Relaxed structures: Mg2Sc6N

One point defect at a time was put into Mg2Sc6N: N vacancy; Mg-on-Sc antisite; Sc interstitial. The perfect cell has 36 atoms. Its lattice was held, and the atoms relaxed.

Mg2Sc6N (Fm-3m), relaxed in r2SCAN+D3(BJ)-ATM:
{"group": "Fm-3m", "cell": {"a": 9.09}, "sites": [["Mg", "8c", 0.25, 0.25, 0.25], ["N", "4a", 0, 0, 0], ["Sc", "24e", 0, 0, 0.2428]]}

A neutral N vacancy in Mg2Sc6N (Fm-3m), 36-atom cell, relaxed in r2SCAN:
{"group": "Pm-3m", "cell": {"a": 9.136}, "sites": [["Mg", "8g", 0.2495, 0.2495, 0.2495], ["N", "3c", 0, 0.5, 0.5], ["Sc", "6e", 0, 0, 0.2498], ["Sc", "6f", 0.2426, 0.5, 0.5], ["Sc", "12h", 0, 0.2575, 0.5]]}

A neutral N vacancy in Mg2Sc6N (Fm-3m), 36-atom cell, relaxed in PBEsol:
{"group": "Pm-3m", "cell": {"a": 9.048}, "sites": [["Mg", "8g", 0.2497, 0.2497, 0.2497], ["N", "3c", 0, 0.5, 0.5], ["Sc", "6e", 0, 0, 0.2494], ["Sc", "6f", 0.2424, 0.5, 0.5], ["Sc", "12h", 0, 0.2572, 0.5]]}

A neutral N vacancy in Mg2Sc6N (Fm-3m), 36-atom cell, relaxed in r2SCAN+D3(BJ)-ATM:
{"group": "Pm-3m", "cell": {"a": 9.09}, "sites": [["Mg", "8g", 0.2495, 0.2495, 0.2495], ["N", "3c", 0, 0.5, 0.5], ["Sc", "6e", 0, 0, 0.2498], ["Sc", "6f", 0.2431, 0.5, 0.5], ["Sc", "12h", 0, 0.2569, 0.5]]}

A neutral Mg-on-Sc antisite in Mg2Sc6N (Fm-3m), 36-atom cell, relaxed in r2SCAN:
{"group": "P4mm", "cell": {"a": 9.136, "c": 9.136}, "sites": [["Mg", "1b", 0.5, 0.5, 0.2488], ["Mg", "4d", 0.2483, 0.2483, 0.2504], ["Mg", "4d", 0.2508, 0.2508, 0.7492], ["N", "1a", 0, 0, 0.9991], ["N", "1b", 0.5, 0.5, 0.0008], ["N", "2c", 0, 0.5, 0.5018], ["Sc", "1a", 0, 0, 0.2413], ["Sc", "1a", 0, 0, 0.7586], ["Sc", "1b", 0.5, 0.5, 0.7573], ["Sc", "2c", 0, 0.5, 0.2572], ["Sc", "2c", 0, 0.5, 0.7421], ["Sc", "4e", 0, 0.2431, 0.9999], ["Sc", "4e", 0, 0.2582, 0.4998], ["Sc", "4f", 0.2424, 0.5, 0.498], ["Sc", "4f", 0.2583, 0.5, 0.0008]]}

A neutral Mg-on-Sc antisite in Mg2Sc6N (Fm-3m), 36-atom cell, relaxed in PBEsol:
{"group": "P4mm", "cell": {"a": 9.048, "c": 9.048}, "sites": [["Mg", "1b", 0.5, 0.5, 0.2504], ["Mg", "4d", 0.2485, 0.2485, 0.2506], ["Mg", "4d", 0.2507, 0.2507, 0.7491], ["N", "1a", 0, 0, 0.9989], ["N", "1b", 0.5, 0.5, 0.9996], ["N", "2c", 0, 0.5, 0.5015], ["Sc", "1a", 0, 0, 0.2418], ["Sc", "1a", 0, 0, 0.7584], ["Sc", "1b", 0.5, 0.5, 0.7569], ["Sc", "2c", 0, 0.5, 0.257], ["Sc", "2c", 0, 0.5, 0.7425], ["Sc", "4e", 0, 0.2433, 0.9997], ["Sc", "4e", 0, 0.2581, 0.4998], ["Sc", "4f", 0.242, 0.5, 0.4985], ["Sc", "4f", 0.2578, 0.5, 0.0002]]}

A neutral Mg-on-Sc antisite in Mg2Sc6N (Fm-3m), 36-atom cell, relaxed in r2SCAN+D3(BJ)-ATM:
{"group": "P4mm", "cell": {"a": 9.09, "c": 9.09}, "sites": [["Mg", "1b", 0.5, 0.5, 0.2489], ["Mg", "4d", 0.2484, 0.2484, 0.2503], ["Mg", "4d", 0.2508, 0.2508, 0.7492], ["N", "1a", 0, 0, 0.999], ["N", "1b", 0.5, 0.5, 0.001], ["N", "2c", 0, 0.5, 0.5018], ["Sc", "1a", 0, 0, 0.2419], ["Sc", "1a", 0, 0, 0.7581], ["Sc", "1b", 0.5, 0.5, 0.757], ["Sc", "2c", 0, 0.5, 0.2567], ["Sc", "2c", 0, 0.5, 0.7427], ["Sc", "4e", 0, 0.2437, 0.9998], ["Sc", "4e", 0, 0.2577, 0.4998], ["Sc", "4f", 0.243, 0.5, 0.498], ["Sc", "4f", 0.2577, 0.5, 0.0008]]}

A neutral Sc interstitial in Mg2Sc6N (Fm-3m), 36-atom cell, relaxed in r2SCAN:
{"group": "Cmm2", "cell": {"a": 12.921, "b": 12.921, "c": 9.136}, "sites": [["Mg", "2a", 0, 0, 0.6406], ["Mg", "2a", 0, 0, 0.9049], ["Mg", "2b", 0, 0.5, 0.2702], ["Mg", "2b", 0, 0.5, 0.7698], ["Mg", "4c", 0.25, 0.25, 0.2704], ["Mg", "4c", 0.25, 0.25, 0.7698], ["N", "4d", 0.2418, 0.5, 0.0178], ["N", "4e", 0, 0.2579, 0.5221], ["Sc", "2a", 0, 0, 0.2694], ["Sc", "4d", 0.2361, 0, 0.7772], ["Sc", "4d", 0.2446, 0.5, 0.2625], ["Sc", "4e", 0, 0.2359, 0.763], ["Sc", "4e", 0, 0.2551, 0.2772], ["Sc", "8f", 0.1186, 0.3762, 0.5291], ["Sc", "8f", 0.1235, 0.3815, 0.0109], ["Sc", "8f", 0.1294, 0.1417, 0.504], ["Sc", "8f", 0.1426, 0.1301, 0.036]]}

A neutral Sc interstitial in Mg2Sc6N (Fm-3m), 36-atom cell, relaxed in PBEsol:
{"group": "Cmm2", "cell": {"a": 12.796, "b": 12.796, "c": 9.048}, "sites": [["Mg", "2a", 0, 0, 0.6399], ["Mg", "2a", 0, 0, 0.906], ["Mg", "2b", 0, 0.5, 0.2702], ["Mg", "2b", 0, 0.5, 0.7698], ["Mg", "4c", 0.25, 0.25, 0.2705], ["Mg", "4c", 0.25, 0.25, 0.7697], ["N", "4d", 0.2434, 0.5, 0.0179], ["N", "4e", 0, 0.2564, 0.522], ["Sc", "2a", 0, 0, 0.2698], ["Sc", "4d", 0.2372, 0, 0.7774], ["Sc", "4d", 0.246, 0.5, 0.2628], ["Sc", "4e", 0, 0.2371, 0.7627], ["Sc", "4e", 0, 0.2537, 0.2769], ["Sc", "8f", 0.1185, 0.3758, 0.5281], ["Sc", "8f", 0.1239, 0.3817, 0.0118], ["Sc", "8f", 0.1304, 0.1418, 0.5046], ["Sc", "8f", 0.1427, 0.1311, 0.0353]]}

A neutral Sc interstitial in Mg2Sc6N (Fm-3m), 36-atom cell, relaxed in r2SCAN+D3(BJ)-ATM:
{"group": "Cmm2", "cell": {"a": 12.856, "b": 12.856, "c": 9.09}, "sites": [["Mg", "2a", 0, 0, 0.6407], ["Mg", "2a", 0, 0, 0.9047], ["Mg", "2b", 0, 0.5, 0.2702], ["Mg", "2b", 0, 0.5, 0.7698], ["Mg", "4c", 0.25, 0.25, 0.2704], ["Mg", "4c", 0.25, 0.25, 0.7697], ["N", "4d", 0.2422, 0.5, 0.0176], ["N", "4e", 0, 0.2576, 0.5223], ["Sc", "2a", 0, 0, 0.2696], ["Sc", "4d", 0.2361, 0, 0.7765], ["Sc", "4d", 0.2447, 0.5, 0.263], ["Sc", "4e", 0, 0.236, 0.7638], ["Sc", "4e", 0, 0.255, 0.2768], ["Sc", "8f", 0.1188, 0.3764, 0.5292], ["Sc", "8f", 0.1233, 0.3814, 0.0108], ["Sc", "8f", 0.13, 0.1415, 0.5041], ["Sc", "8f", 0.1423, 0.1307, 0.0358]]}
